Relaxed structures: SrCu3

The outermost plane of Cu on both faces of a (11-20) film of SrCu3 was replaced by Zn, Ag or Au. The film has 40 atoms in its cell. They relaxed, at the in-plane lattice that an earlier step gave it.

A (11-20) film of SrCu3, about 10 Å thick, relaxed in PBEsol:
40
Lattice="10.2923 0 0 0 7.1932 0 0 0 21.306" pbc="T T F"
Sr 7.719 1.266 6.358
Sr 2.573 5.928 6.358
Cu 0.37 1.185 6.579
Cu 4.776 1.185 6.579
Cu 0 3.597 6.573
Cu 5.146 3.597 6.573
Cu 5.516 6.008 6.579
Cu 9.922 6.008 6.579
Sr 2.573 2.398 8.489
Sr 7.719 4.795 8.489
Cu 0 0 8.611
Cu 5.146 0 8.611
Cu 5.564 2.393 8.592
Cu 9.874 2.393 8.592
Cu 0.418 4.8 8.592
Cu 4.728 4.8 8.592
Cu 0.387 1.214 10.653
Cu 4.759 1.214 10.653
Sr 7.719 1.177 10.653
Cu 0 3.597 10.653
Cu 5.146 3.597 10.653
Sr 2.573 6.016 10.653
Cu 5.534 5.98 10.653
Cu 9.905 5.98 10.653
Cu 0 0 12.695
Cu 5.146 0 12.695
Cu 5.564 2.393 12.714
Cu 9.874 2.393 12.714
Cu 0.418 4.8 12.714
Cu 4.728 4.8 12.714
Sr 2.573 2.398 12.817
Sr 7.719 4.795 12.817
Cu 0.37 1.185 14.727
Cu 4.776 1.185 14.727
Cu 0 3.597 14.733
Cu 5.146 3.597 14.733
Cu 5.516 6.008 14.727
Cu 9.922 6.008 14.727
Sr 7.719 1.266 14.948
Sr 2.573 5.928 14.948

A (11-20) film of SrCu3, about 10 Å thick, with Zn for the outermost Cu, relaxed in PBEsol:
40
Lattice="10.2923 0 0 0 7.1932 0 0 0 21.5916" pbc="T T F"
Sr 7.719 1.39 6.49
Sr 2.573 5.803 6.49
Zn 0.528 1.157 6.616
Zn 4.618 1.157 6.616
Zn 5.674 6.036 6.616
Zn 9.765 6.036 6.616
Zn 0 3.597 6.652
Zn 5.146 3.597 6.652
Cu 0 0 8.731
Cu 5.146 0 8.731
Cu 5.556 2.384 8.738
Cu 9.882 2.384 8.738
Cu 0.41 4.809 8.738
Cu 4.736 4.809 8.738
Sr 2.573 2.416 8.793
Sr 7.719 4.777 8.793
Sr 7.719 1.146 10.796
Cu 0.381 1.199 10.796
Cu 4.766 1.199 10.796
Cu 0 3.597 10.796
Cu 5.146 3.597 10.796
Sr 2.573 6.047 10.796
Cu 5.527 5.994 10.796
Cu 9.912 5.994 10.796
Sr 2.573 2.416 12.799
Sr 7.719 4.777 12.799
Cu 0 0 12.861
Cu 5.146 0 12.861
Cu 5.556 2.384 12.854
Cu 9.882 2.384 12.854
Cu 0.41 4.809 12.854
Cu 4.736 4.809 12.854
Zn 0 3.597 14.94
Zn 5.146 3.597 14.94
Zn 0.528 1.157 14.976
Zn 4.618 1.157 14.976
Zn 5.674 6.036 14.976
Zn 9.765 6.036 14.976
Sr 7.719 1.39 15.101
Sr 2.573 5.803 15.101

A (11-20) film of SrCu3, about 10 Å thick, with Ag for the outermost Cu, relaxed in PBEsol:
40
Lattice="10.2923 0 0 0 7.1932 0 0 0 21.5916" pbc="T T F"
Sr 7.719 1.593 6.441
Sr 2.573 5.6 6.441
Ag 0.911 1.077 6.51
Ag 4.235 1.077 6.51
Ag 0 3.597 6.521
Ag 5.146 3.597 6.521
Ag 6.057 6.116 6.51
Ag 9.381 6.116 6.51
Cu 0 0 8.703
Cu 5.146 0 8.703
Cu 5.558 2.381 8.743
Cu 9.881 2.381 8.743
Cu 0.411 4.812 8.743
Cu 4.735 4.812 8.743
Sr 2.573 2.405 8.812
Sr 7.719 4.788 8.812
Cu 0.364 1.189 10.796
Cu 4.782 1.189 10.796
Sr 7.719 1.159 10.796
Cu 0 3.597 10.796
Cu 5.146 3.597 10.796
Sr 2.573 6.034 10.796
Cu 5.511 6.004 10.796
Cu 9.928 6.004 10.796
Sr 2.573 2.405 12.779
Cu 5.558 2.381 12.849
Cu 9.881 2.381 12.849
Cu 0.411 4.812 12.849
Cu 4.735 4.812 12.849
Sr 7.719 4.788 12.779
Cu 0 0 12.889
Cu 5.146 0 12.889
Ag 0.911 1.077 15.082
Ag 4.235 1.077 15.082
Ag 0 3.597 15.07
Ag 5.146 3.597 15.07
Ag 6.057 6.116 15.082
Ag 9.381 6.116 15.082
Sr 7.719 1.593 15.151
Sr 2.573 5.6 15.151

A (11-20) film of SrCu3, about 10 Å thick, with Au for the outermost Cu, relaxed in PBEsol:
40
Lattice="10.2923 0 0 0 7.1932 0 0 0 21.5916" pbc="T T F"
Sr 7.719 1.535 6.342
Sr 2.573 5.658 6.342
Au 0.89 1.071 6.536
Au 4.256 1.071 6.536
Au 6.036 6.122 6.536
Au 9.402 6.122 6.536
Au 0 3.597 6.567
Au 5.146 3.597 6.567
Cu 0 0 8.714
Cu 5.146 0 8.714
Sr 2.573 2.4 8.717
Sr 7.719 4.793 8.717
Cu 5.569 2.375 8.761
Cu 9.87 2.375 8.761
Cu 0.423 4.819 8.761
Cu 4.723 4.819 8.761
Cu 0.368 1.19 10.796
Cu 4.778 1.19 10.796
Sr 7.719 1.163 10.796
Cu 0 3.597 10.796
Cu 5.146 3.597 10.796
Sr 2.573 6.03 10.796
Cu 5.514 6.003 10.796
Cu 9.924 6.003 10.796
Cu 5.569 2.375 12.83
Cu 9.87 2.375 12.83
Cu 0.423 4.819 12.83
Cu 4.723 4.819 12.83
Cu 0 0 12.878
Cu 5.146 0 12.878
Sr 2.573 2.4 12.874
Sr 7.719 4.793 12.874
Au 0 3.597 15.025
Au 5.146 3.597 15.025
Au 0.89 1.071 15.056
Au 4.256 1.071 15.056
Au 6.036 6.122 15.056
Au 9.402 6.122 15.056
Sr 7.719 1.535 15.249
Sr 2.573 5.658 15.249
